Relaxed structures: MgCeNi4

In MgCeNi4, one Ni atom in 32 was replaced by Fe, Cu or Pt. All runs used one cell of 48 atoms, in which the atoms and the lattice relaxed.

MgCeNi4 (F-43m), spin-polarized, relaxed in PBEsol:
{"group": "F-43m", "cell": {"a": 6.926}, "sites": [["Ce", "4a", 0, 0, 0], ["Mg", "4d", 0.25, 0.25, 0.75], ["Ni", "16e", 0.1238, 0.1238, 0.3762]]}

MgCeNi4 (F-43m), spin-polarized, relaxed in r2SCAN:
{"group": "F-43m", "cell": {"a": 6.963}, "sites": [["Ce", "4a", 0, 0, 0], ["Mg", "4d", 0.25, 0.25, 0.75], ["Ni", "16e", 0.1236, 0.1236, 0.3764]]}

Fe substituting for Ni in MgCeNi4 (F-43m), 1 in 32, spin-polarized, relaxed in PBEsol:
{"group": "R3m", "cell": {"a": 9.808, "c": 23.982}, "sites": [["Ce", "3a", 0, 0, 0.0011], ["Ce", "3a", 0, 0, 0.4998], ["Ce", "9b", 0.0003, 0.5002, 0.9998], ["Ce", "9b", 0.0043, 0.5022, 0.4999], ["Fe", "3a", 0, 0, 0.188], ["Mg", "3a", 0, 0, 0.3744], ["Mg", "3a", 0, 0, 0.8764], ["Mg", "9b", 0, 0.5, 0.8746], ["Mg", "9b", 0.0005, 0.5002, 0.3749], ["Ni", "3a", 0, 0, 0.6879], ["Ni", "9b", 0.0004, 0.5002, 0.1881], ["Ni", "9b", 0.0009, 0.5004, 0.6882], ["Ni", "9b", 0.0841, 0.1681, 0.6038], ["Ni", "9b", 0.0845, 0.1689, 0.1054], ["Ni", "9b", 0.1649, 0.0825, 0.7705], ["Ni", "9b", 0.1661, 0.0831, 0.2697], ["Ni", "18c", 0.0844, 0.4159, 0.6042], ["Ni", "18c", 0.0845, 0.4164, 0.1038]]}

Fe substituting for Ni in MgCeNi4 (F-43m), 1 in 32, spin-polarized, relaxed in r2SCAN:
{"group": "R3m", "cell": {"a": 9.882, "c": 24.075}, "sites": [["Ce", "3a", 0, 0, 0.5004], ["Ce", "3a", 0, 0, 0.9982], ["Ce", "9b", 0.1668, 0.3337, 0.3336], ["Ce", "9b", 0.1711, 0.3421, 0.8336], ["Fe", "3a", 0, 0, 0.8115], ["Mg", "3a", 0, 0, 0.1223], ["Mg", "3a", 0, 0, 0.6258], ["Mg", "9b", 0.0014, 0.5007, 0.1256], ["Mg", "9b", 0.167, 0.334, 0.9588], ["Ni", "3a", 0, 0, 0.3123], ["Ni", "9b", 0, 0.5, 0.8119], ["Ni", "9b", 0.0823, 0.1645, 0.2298], ["Ni", "9b", 0.0837, 0.1673, 0.7305], ["Ni", "9b", 0.1674, 0.3348, 0.6449], ["Ni", "9b", 0.1685, 0.0843, 0.3964], ["Ni", "9b", 0.1702, 0.0851, 0.894], ["Ni", "18c", 0.0016, 0.2503, 0.563], ["Ni", "18c", 0.0023, 0.2506, 0.0624]]}

Cu substituting for Ni in MgCeNi4 (F-43m), 1 in 32, spin-polarized, relaxed in PBEsol:
{"group": "R3m", "cell": {"a": 9.811, "c": 23.978}, "sites": [["Ce", "3a", 0, 0, 0.0004], ["Ce", "3a", 0, 0, 0.4998], ["Ce", "9b", 0.0042, 0.5021, 0.4998], ["Ce", "9b", 0.1668, 0.3336, 0.3333], ["Cu", "3a", 0, 0, 0.1883], ["Mg", "3a", 0, 0, 0.3749], ["Mg", "3a", 0, 0, 0.876], ["Mg", "9b", 0.1667, 0.3334, 0.7081], ["Mg", "9b", 0.1673, 0.3346, 0.2081], ["Ni", "3a", 0, 0, 0.6879], ["Ni", "9b", 0.0001, 0.5, 0.6882], ["Ni", "9b", 0.0841, 0.1683, 0.6038], ["Ni", "9b", 0.0843, 0.1686, 0.1039], ["Ni", "9b", 0.165, 0.0825, 0.7705], ["Ni", "9b", 0.1657, 0.0829, 0.2711], ["Ni", "9b", 0.1669, 0.3339, 0.5214], ["Ni", "18c", 0.084, 0.4158, 0.104], ["Ni", "18c", 0.0842, 0.4159, 0.604]]}

Cu substituting for Ni in MgCeNi4 (F-43m), 1 in 32, spin-polarized, relaxed in r2SCAN:
{"group": "R3m", "cell": {"a": 9.862, "c": 24.109}, "sites": [["Ce", "3a", 0, 0, 0.0004], ["Ce", "3a", 0, 0, 0.4998], ["Ce", "9b", 0.0042, 0.5021, 0.4998], ["Ce", "9b", 0.1668, 0.3336, 0.3333], ["Cu", "3a", 0, 0, 0.1883], ["Mg", "3a", 0, 0, 0.375], ["Mg", "3a", 0, 0, 0.8761], ["Mg", "9b", 0.1667, 0.3334, 0.7081], ["Mg", "9b", 0.1674, 0.3347, 0.2081], ["Ni", "3a", 0, 0, 0.688], ["Ni", "9b", 0.0001, 0.5, 0.6883], ["Ni", "9b", 0.0843, 0.1686, 0.6038], ["Ni", "9b", 0.0845, 0.1689, 0.1038], ["Ni", "9b", 0.1647, 0.0824, 0.7704], ["Ni", "9b", 0.1654, 0.0827, 0.2711], ["Ni", "9b", 0.1669, 0.3338, 0.5215], ["Ni", "18c", 0.0842, 0.4156, 0.104], ["Ni", "18c", 0.0843, 0.4158, 0.6039]]}
